Relaxed structures: MnCoPt3Ni3

In MnCoPt3Ni3, every Mn atom was replaced by Fe or Pd. Each began in the structure of MnCoPt3Ni3, and the atoms and the lattice relaxed within its symmetry.

MnCoPt3Ni3 (Pmm2), spin-polarized, relaxed in PBE (VASP):
{"group": "Pmm2", "cell": {"a": 3.778, "b": 3.791, "c": 7.37}, "sites": [["Co", "1a", 0, 0, 0.9927], ["Mn", "1a", 0, 0, 0.5063], ["Ni", "1c", 0.5, 0, 0.7568], ["Ni", "1d", 0.5, 0.5, 0.5051], ["Ni", "1d", 0.5, 0.5, 0.9941], ["Pt", "1b", 0, 0.5, 0.2458], ["Pt", "1b", 0, 0.5, 0.7543], ["Pt", "1c", 0.5, 0, 0.2448]]}
